Computed properties of CdHgBe4S6 (P3m1)

CdHgBe4S6 was built from CdHgZn4Te6 (P3m1; itself made from ZnTe by substitution) by replacing Te by S, then replacing Zn by Be.

Structure relaxed by HSE06 in our DFT code. Relaxed separately: r2SCAN (our DFT code) and the machine-learned potential PET-OMat-S.

Computing times, on virtual CPUs of a shared Intel Xeon server
Method | k-points | One run
HSE06 (our DFT code) | 4×4×1 | 93 s on 1 CPU
r2SCAN (our DFT code) | 8×8×1 | 96 s on 1 CPU
MGGAC (VASP) | 8×8×1 | not given
r2SCANh (VASP) | 4×4×1 | not given
PET-OMat-S | n/a | under 1 s on 1 CPU
One run is the wall time to compute the 12-atom cell from scratch, at fixed geometry with those k-points, plus any analysis of its bands, orbitals and charges, which differs between methods. Semilocal runs correct the energies, forces and stresses of HSE06 (our DFT code) and r2SCANh (VASP) for a coarse k-mesh, and a single run's time leaves them out.

Spin-orbit coupling is left out of the properties listed below, though the crystal holds Hg. The formation energy's elemental references include the S8 molecule. The HSE06 k-mesh is coarse, which can put its gap about 0.05 eV off.

The crystal is trigonal (P3m1). Its primitive cell in fractional coordinates:
a, b, c = 3.625, 3.625, 18.615 Å; α, β, γ = 90°, 90°, 120°
Be 0.3333 0.6667 0.028
Be 0.6667 0.3333 0.1767
Be 0.3333 0.6667 0.3255
Be 0.6667 0.3333 0.4732
Cd 0.6667 0.3333 0.8579
S 0.3333 0.6667 0.1402
S 0.6667 0.3333 0.2888
S 0.3333 0.6667 0.4376
S 0.6667 0.3333 0.5843
S 0.3333 0.6667 0.7886
S 0.6667 0.3333 0.9919
Hg 0.3333 0.6667 0.6573

At 0 K, HSE06 finds no imaginary vibration at the zone centre, though PBEsol in our DFT code finds a vibration that is very soft or unstable.

Property | HSE06 | r2SCAN | PET-OMat-S
Band gap (eV) | 1.51 | 0.90 | n/a
Formation energy (eV/atom) | −0.821 | −0.862 | −0.701
Volume per atom (Å³) | 17.65 | 17.74 | 18.02
Bulk modulus (GPa) | n/a | n/a | 70

In HSE06 the gap is direct. LDA in the program VASP disagrees on the band gap, giving 0.50 eV.